Tetragonal Ta2ZnAl from first principles

This crystal was derived from Ta2AuAl (Immm) by replacing Au by Zn.

How was it computed?
We optimised the atoms and lattice with plane-wave r2SCAN in our DFT code, keeping the symmetry. For comparison we relaxed it with the hybrid HSE06 (our DFT code).

Computing times, on virtual CPUs of a shared AMD EPYC server
Method | k-points | One run
r2SCAN (our DFT code) | 9×9×9 | 28 s on 1 CPU
SCAN (VASP) | 9×9×9 | not given
HSE06 (our DFT code) | 7×7×7 | 25 s on 2 CPUs
One run is the wall time to compute the 4-atom cell from scratch, at fixed geometry with those k-points, plus any analysis of its bands, orbitals and charges, which differs between methods.

The plasma energy is the unscreened one, from the bands' slopes on the Fermi surface, which was sampled on a fine grid of its own, and not on the k-mesh. It is not the plasmon's energy, which is shifted by transitions between bands. Among metals that have been measured, Drude fits to optical data mostly come within 10% of such values for simple and noble metals. They are up to about 40% lower for transition metals and their compounds, and lower still for strongly correlated ones. The mean over directions is a root mean square. Spin-orbit coupling can matter with Ta: in tests on metals with 5d elements, it lowered the plasma energy by 5% typically and 17% at most. The product ρλ of resistivity and mean free path follows from the Fermi surface alone, which was sampled on a fine grid of its own, and not on the k-mesh. It assumes one mean free path λ for all electrons, and gives neither ρ nor λ by itself. The smaller it is, the less resistivity a thin film's or wire's surfaces add. As a guide to real films it is rough: among metals that have been measured, fits to resistivity against thickness match it for some, and are larger for most, at times tenfold. The mean over directions is a harmonic one. Spin-orbit coupling can matter with Ta: in tests on W and Pt, it raised ρλ by 10 to 25%. HSE06 tends to make a metal's bands too wide and its moments too large, so a GGA is often nearer to measurement.

Where are the atoms?
data_Ta2ZnAl
_symmetry_space_group_name_H-M 'I4/mmm'
_symmetry_Int_Tables_number 139
_cell_length_a 3.938
_cell_length_b 3.938
_cell_length_c 8.371
_cell_angle_alpha 90
_cell_angle_beta 90
_cell_angle_gamma 90
loop_
_atom_site_label
_atom_site_fract_x
_atom_site_fract_y
_atom_site_fract_z
Al1 0 0 0
Ta1 0 0.5 0.25
Zn1 0 0 0.5

What does the calculation predict?
Formation energy (eV/atom): r2SCAN gives −0.138, HSE06 gives −0.142
Volume per atom (Å³): r2SCAN gives 16.23, HSE06 gives 16.37
Drude plasma energy (mean over directions), in eV: r2SCAN gives 5.63
Resistivity times mean free path, ρλ (mean over directions), in 10⁻¹⁶ Ω m²: r2SCAN gives 10.9

It has no band gap in r2SCAN, and the states at the Fermi level are mainly Ta d. It has none in HSE06 either.

What is known of its stability?
At 0 K, PBEsol in our DFT code finds almost no stiffness against one strain, though local-orbital LDA in the program SIESTA finds no imaginary vibration at the zone centre.